Relaxed structures: TaMo8

Shear strain was applied to TaMo8 between [001] and [100]. The strain is the decrease of the right angle between them, in hundredths of a radian. Only the atoms relaxed in the strained cells.

TaMo8 (I4/mmm), relaxed in r2SCAN+D3(BJ)-ATM:
{"group": "I4/mmm", "cell": {"a": 9.475, "c": 3.158}, "sites": [["Mo", "8h", 0.1689, 0.1689, 0.5], ["Mo", "8i", 0, 0.3343, 0], ["Ta", "2a", 0, 0, 0]]}

TaMo8 (I4/mmm), relaxed in HSE06:
{"group": "I4/mmm", "cell": {"a": 9.461, "c": 3.148}, "sites": [["Mo", "8h", 0.1693, 0.1693, 0.5], ["Mo", "8i", 0, 0.3344, 0], ["Ta", "2a", 0, 0, 0]]}

TaMo8 (I4/mmm), relaxed in HSE12:
{"group": "I4/mmm", "cell": {"a": 9.455, "c": 3.145}, "sites": [["Mo", "8h", 0.1695, 0.1695, 0.5], ["Mo", "8i", 0, 0.3344, 0], ["Ta", "2a", 0, 0, 0]]}

TaMo8 (I4/mmm), +0.75% shear strain between [001] and [100], relaxed in r2SCAN:
{"group": "C2/m", "cell": {"a": 9.989, "b": 9.498, "c": 3.165, "beta": 108.04}, "sites": [["Mo", "4g", 0, 0.3343, 0], ["Mo", "4i", 0.1657, 0.5, 0.6657], ["Mo", "8j", 0.1689, 0.1689, 0.669], ["Ta", "2a", 0, 0, 0]]}

TaMo8 (I4/mmm), +0.75% shear strain between [001] and [100], relaxed in PBEsol:
{"group": "C2/m", "cell": {"a": 9.922, "b": 9.433, "c": 3.146, "beta": 108.06}, "sites": [["Mo", "4g", 0, 0.3344, 0], ["Mo", "4i", 0.1656, 0.5, 0.6656], ["Mo", "8j", 0.1688, 0.1688, 0.6689], ["Ta", "2a", 0, 0, 0]]}

TaMo8 (I4/mmm), +0.75% shear strain between [001] and [100], relaxed in r2SCAN+D3(BJ)-ATM:
{"group": "C2/m", "cell": {"a": 9.965, "b": 9.475, "c": 3.158, "beta": 108.05}, "sites": [["Mo", "4g", 0, 0.3343, 0], ["Mo", "4i", 0.1657, 0.5, 0.6657], ["Mo", "8j", 0.1689, 0.1689, 0.669], ["Ta", "2a", 0, 0, 0]]}

TaMo8 (I4/mmm), +0.75% shear strain between [001] and [100], relaxed in HSE06:
{"group": "C2/m", "cell": {"a": 9.948, "b": 9.46, "c": 3.148, "beta": 108.02}, "sites": [["Mo", "4g", 0, 0.3344, 0], ["Mo", "4i", 0.1656, 0.5, 0.6655], ["Mo", "8j", 0.1693, 0.1693, 0.6695], ["Ta", "2a", 0, 0, 0]]}

TaMo8 (I4/mmm), +1.5% shear strain between [001] and [100], relaxed in r2SCAN:
{"group": "C2/m", "cell": {"a": 9.967, "b": 9.498, "c": 3.165, "beta": 107.66}, "sites": [["Mo", "4g", 0, 0.3343, 0], ["Mo", "4i", 0.1657, 0.5, 0.6656], ["Mo", "8j", 0.1689, 0.1689, 0.6691], ["Ta", "2a", 0, 0, 0]]}

TaMo8 (I4/mmm), +1.5% shear strain between [001] and [100], relaxed in PBEsol:
{"group": "C2/m", "cell": {"a": 9.9, "b": 9.433, "c": 3.147, "beta": 107.67}, "sites": [["Mo", "4g", 0, 0.3344, 0], ["Mo", "4i", 0.1656, 0.5, 0.6656], ["Mo", "8j", 0.1688, 0.1688, 0.669], ["Ta", "2a", 0, 0, 0]]}

TaMo8 (I4/mmm), +1.5% shear strain between [001] and [100], relaxed in r2SCAN+D3(BJ)-ATM:
{"group": "C2/m", "cell": {"a": 9.942, "b": 9.475, "c": 3.158, "beta": 107.66}, "sites": [["Mo", "4g", 0, 0.3343, 0], ["Mo", "4i", 0.1657, 0.5, 0.6656], ["Mo", "8j", 0.1689, 0.1689, 0.6691], ["Ta", "2a", 0, 0, 0]]}

TaMo8 (I4/mmm), +1.5% shear strain between [001] and [100], relaxed in HSE06:
{"group": "C2/m", "cell": {"a": 9.926, "b": 9.46, "c": 3.148, "beta": 107.63}, "sites": [["Mo", "4g", 0, 0.3344, 0], ["Mo", "4i", 0.1656, 0.5, 0.6655], ["Mo", "8j", 0.1693, 0.1693, 0.6697], ["Ta", "2a", 0, 0, 0]]}

TaMo8 (I4/mmm), +2.25% shear strain between [001] and [100], relaxed in r2SCAN:
{"group": "C2/m", "cell": {"a": 9.944, "b": 9.498, "c": 3.165, "beta": 107.27}, "sites": [["Mo", "4g", 0, 0.3343, 0], ["Mo", "4i", 0.1657, 0.5, 0.6656], ["Mo", "8j", 0.1689, 0.1689, 0.6692], ["Ta", "2a", 0, 0, 0]]}

TaMo8 (I4/mmm), +2.25% shear strain between [001] and [100], relaxed in PBEsol:
{"group": "C2/m", "cell": {"a": 9.878, "b": 9.433, "c": 3.147, "beta": 107.28}, "sites": [["Mo", "4g", 0, 0.3344, 0], ["Mo", "4i", 0.1656, 0.5, 0.6656], ["Mo", "8j", 0.1688, 0.1688, 0.6691], ["Ta", "2a", 0, 0, 0]]}

TaMo8 (I4/mmm), +2.25% shear strain between [001] and [100], relaxed in r2SCAN+D3(BJ)-ATM:
{"group": "C2/m", "cell": {"a": 9.92, "b": 9.475, "c": 3.158, "beta": 107.27}, "sites": [["Mo", "4g", 0, 0.3343, 0], ["Mo", "4i", 0.1657, 0.5, 0.6656], ["Mo", "8j", 0.1689, 0.1689, 0.6692], ["Ta", "2a", 0, 0, 0]]}

TaMo8 (I4/mmm), +2.25% shear strain between [001] and [100], relaxed in HSE06:
{"group": "C2/m", "cell": {"a": 9.903, "b": 9.46, "c": 3.148, "beta": 107.24}, "sites": [["Mo", "4g", 0, 0.3344, 0], ["Mo", "4i", 0.1656, 0.5, 0.6654], ["Mo", "8j", 0.1693, 0.1694, 0.6698], ["Ta", "2a", 0, 0, 0]]}

TaMo8 (I4/mmm), +2.25% shear strain between [001] and [100], relaxed in HSE12:
{"group": "C2/m", "cell": {"a": 9.898, "b": 9.455, "c": 3.146, "beta": 107.24}, "sites": [["Mo", "4g", 0, 0.3344, 0], ["Mo", "4i", 0.1656, 0.5, 0.6654], ["Mo", "8j", 0.1695, 0.1695, 0.67], ["Ta", "2a", 0, 0, 0]]}
